Relaxed structures: In3Ga2As4Sb

In In3Ga2As4Sb, one Ga atom in 8 (site 2 of 2) was replaced by Zn, Ge or Hg. All runs used one cell of 40 atoms, in which the atoms and the lattice relaxed.

In3Ga2As4Sb (R3m), relaxed in r2SCAN+D4:
{"group": "R3m", "cell": {"a": 4.243, "c": 52.274}, "sites": [["As", "3a", 0, 0, 0.1993], ["As", "3a", 0, 0, 0.6007], ["As", "3a", 0, 0, 0.8057], ["As", "3a", 0, 0, 0.9944], ["Ga", "3a", 0, 0, 0.1526], ["Ga", "3a", 0, 0, 0.9474], ["In", "3a", 0, 0, 0.3451], ["In", "3a", 0, 0, 0.5502], ["In", "3a", 0, 0, 0.7557], ["Sb", "3a", 0, 0, 0.3989]]}

Zn substituting for Ga (site 2 of 2) in In3Ga2As4Sb (R3m), 1 in 8, spin-polarized, relaxed in r2SCAN:
{"group": "R3m", "cell": {"a": 8.476, "c": 52.706}, "sites": [["As", "3a", 0, 0, 0.199], ["As", "3a", 0, 0, 0.6009], ["As", "3a", 0, 0, 0.8062], ["As", "3a", 0, 0, 0.9937], ["As", "9b", 0.0022, 0.5011, 0.6008], ["As", "9b", 0.167, 0.3339, 0.1391], ["As", "9b", 0.167, 0.3339, 0.5331], ["As", "9b", 0.1673, 0.3345, 0.3272], ["Ga", "3a", 0, 0, 0.153], ["Ga", "9b", 0.0003, 0.5002, 0.1536], ["Ga", "9b", 0.0065, 0.5033, 0.9466], ["In", "3a", 0, 0, 0.344], ["In", "3a", 0, 0, 0.5508], ["In", "3a", 0, 0, 0.7567], ["In", "9b", 0.1669, 0.3337, 0.0894], ["In", "9b", 0.1678, 0.3357, 0.8844], ["In", "9b", 0.1683, 0.3366, 0.6777], ["Sb", "3a", 0, 0, 0.3981], ["Sb", "9b", 0.0015, 0.5007, 0.3985], ["Zn", "3a", 0, 0, 0.9468]]}

Zn substituting for Ga (site 2 of 2) in In3Ga2As4Sb (R3m), 1 in 8, spin-polarized, relaxed in PBEsol:
{"group": "R3m", "cell": {"a": 8.443, "c": 52.535}, "sites": [["As", "3a", 0, 0, 0.1991], ["As", "3a", 0, 0, 0.601], ["As", "3a", 0, 0, 0.8062], ["As", "3a", 0, 0, 0.9934], ["As", "9b", 0.0033, 0.5016, 0.6009], ["As", "9b", 0.167, 0.3339, 0.1391], ["As", "9b", 0.167, 0.334, 0.5332], ["As", "9b", 0.1674, 0.3348, 0.3272], ["Ga", "3a", 0, 0, 0.1529], ["Ga", "9b", 0.0004, 0.5002, 0.1535], ["Ga", "9b", 0.0063, 0.5031, 0.9465], ["In", "3a", 0, 0, 0.344], ["In", "3a", 0, 0, 0.5509], ["In", "3a", 0, 0, 0.7567], ["In", "9b", 0.1669, 0.3339, 0.0894], ["In", "9b", 0.1679, 0.3358, 0.8844], ["In", "9b", 0.1684, 0.3369, 0.6778], ["Sb", "3a", 0, 0, 0.398], ["Sb", "9b", 0.0015, 0.5007, 0.3984], ["Zn", "3a", 0, 0, 0.9466]]}

Ge substituting for Ga (site 2 of 2) in In3Ga2As4Sb (R3m), 1 in 8, spin-polarized, relaxed in r2SCAN:
{"group": "R3m", "cell": {"a": 8.562, "c": 52.262}, "sites": [["As", "3a", 0, 0, 0.1994], ["As", "3a", 0, 0, 0.6007], ["As", "3a", 0, 0, 0.8052], ["As", "3a", 0, 0, 0.9942], ["As", "9b", 0, 0.5, 0.1993], ["As", "9b", 0, 0.5, 0.8056], ["As", "9b", 0.0007, 0.5004, 0.9949], ["As", "9b", 0.1695, 0.3391, 0.9341], ["Ga", "3a", 0, 0, 0.1522], ["Ga", "9b", 0.1669, 0.3338, 0.4855], ["Ga", "9b", 0.1673, 0.3346, 0.2814], ["Ge", "3a", 0, 0, 0.9468], ["In", "3a", 0, 0, 0.3459], ["In", "3a", 0, 0, 0.5499], ["In", "3a", 0, 0, 0.7548], ["In", "9b", 0.0002, 0.5001, 0.7552], ["In", "9b", 0.0002, 0.5001, 0.5498], ["In", "9b", 0.0012, 0.5006, 0.3454], ["Sb", "3a", 0, 0, 0.3995], ["Sb", "9b", 0.1673, 0.3346, 0.7325]]}

Ge substituting for Ga (site 2 of 2) in In3Ga2As4Sb (R3m), 1 in 8, spin-polarized, relaxed in PBEsol:
{"group": "R3m", "cell": {"a": 8.519, "c": 52.216}, "sites": [["As", "3a", 0, 0, 0.1993], ["As", "3a", 0, 0, 0.6008], ["As", "3a", 0, 0, 0.8055], ["As", "3a", 0, 0, 0.9943], ["As", "9b", 0.0002, 0.5001, 0.1994], ["As", "9b", 0.001, 0.5005, 0.9947], ["As", "9b", 0.1668, 0.3336, 0.1391], ["As", "9b", 0.1699, 0.3397, 0.934], ["Ga", "3a", 0, 0, 0.1523], ["Ga", "9b", 0.1667, 0.3335, 0.4856], ["Ga", "9b", 0.167, 0.3341, 0.281], ["Ge", "3a", 0, 0, 0.9467], ["In", "3a", 0, 0, 0.3456], ["In", "3a", 0, 0, 0.5502], ["In", "3a", 0, 0, 0.7553], ["In", "9b", 0, 0.5, 0.55], ["In", "9b", 0.0002, 0.5001, 0.7556], ["In", "9b", 0.0012, 0.5006, 0.3452], ["Sb", "3a", 0, 0, 0.3993], ["Sb", "9b", 0.1671, 0.3342, 0.7324]]}

Hg substituting for Ga (site 2 of 2) in In3Ga2As4Sb (R3m), 1 in 8, spin-polarized, relaxed in r2SCAN:
{"group": "R3m", "cell": {"a": 8.513, "c": 52.878}, "sites": [["As", "3a", 0, 0, 0.1979], ["As", "3a", 0, 0, 0.6008], ["As", "3a", 0, 0, 0.8068], ["As", "3a", 0, 0, 0.9964], ["As", "9b", 0.0001, 0.5001, 0.1998], ["As", "9b", 0.1674, 0.3348, 0.1388], ["As", "9b", 0.1675, 0.3349, 0.3273], ["As", "9b", 0.1729, 0.3457, 0.9331], ["Ga", "3a", 0, 0, 0.1521], ["Ga", "9b", 0.0012, 0.5006, 0.1536], ["Ga", "9b", 0.0052, 0.5026, 0.9469], ["Hg", "3a", 0, 0, 0.946], ["In", "3a", 0, 0, 0.3439], ["In", "3a", 0, 0, 0.5508], ["In", "3a", 0, 0, 0.7576], ["In", "9b", 0.1669, 0.3337, 0.6785], ["In", "9b", 0.1674, 0.3349, 0.0892], ["In", "9b", 0.169, 0.338, 0.8836], ["Sb", "3a", 0, 0, 0.3979], ["Sb", "9b", 0.0041, 0.5021, 0.3992]]}

Hg substituting for Ga (site 2 of 2) in In3Ga2As4Sb (R3m), 1 in 8, spin-polarized, relaxed in PBEsol:
{"group": "R3m", "cell": {"a": 8.481, "c": 52.663}, "sites": [["As", "3a", 0, 0, 0.1979], ["As", "3a", 0, 0, 0.6009], ["As", "3a", 0, 0, 0.8069], ["As", "3a", 0, 0, 0.9963], ["As", "9b", 0.0002, 0.5001, 0.1998], ["As", "9b", 0.1674, 0.3349, 0.1388], ["As", "9b", 0.1675, 0.3351, 0.3273], ["As", "9b", 0.172, 0.344, 0.9332], ["Ga", "3a", 0, 0, 0.1519], ["Ga", "9b", 0.0014, 0.5007, 0.1535], ["Ga", "9b", 0.0051, 0.5026, 0.9467], ["Hg", "3a", 0, 0, 0.9462], ["In", "3a", 0, 0, 0.3439], ["In", "3a", 0, 0, 0.5509], ["In", "3a", 0, 0, 0.7577], ["In", "9b", 0.1667, 0.3335, 0.6787], ["In", "9b", 0.1675, 0.3349, 0.0891], ["In", "9b", 0.169, 0.338, 0.8836], ["Sb", "3a", 0, 0, 0.3978], ["Sb", "9b", 0.0045, 0.5022, 0.3992]]}

Hg substituting for Ga (site 2 of 2) in In3Ga2As4Sb (R3m), 1 in 8, spin-polarized, relaxed in r2SCAN+D4:
{"group": "R3m", "cell": {"a": 8.479, "c": 52.673}, "sites": [["As", "3a", 0, 0, 0.0036], ["As", "3a", 0, 0, 0.1931], ["As", "3a", 0, 0, 0.3991], ["As", "3a", 0, 0, 0.8022], ["As", "9b", 0.0016, 0.5008, 0.1945], ["As", "9b", 0.0017, 0.5008, 0.006], ["As", "9b", 0.0124, 0.5062, 0.4002], ["As", "9b", 0.1667, 0.3335, 0.1335], ["Ga", "3a", 0, 0, 0.848], ["Ga", "9b", 0.1673, 0.3346, 0.1798], ["Ga", "9b", 0.1692, 0.3383, 0.3865], ["Hg", "3a", 0, 0, 0.054], ["In", "3a", 0, 0, 0.2424], ["In", "3a", 0, 0, 0.4491], ["In", "3a", 0, 0, 0.6561], ["In", "9b", 0.0003, 0.5002, 0.6548], ["In", "9b", 0.0016, 0.5008, 0.2442], ["In", "9b", 0.0047, 0.5024, 0.4498], ["Sb", "3a", 0, 0, 0.6021], ["Sb", "9b", 0.1688, 0.3375, 0.9341]]}
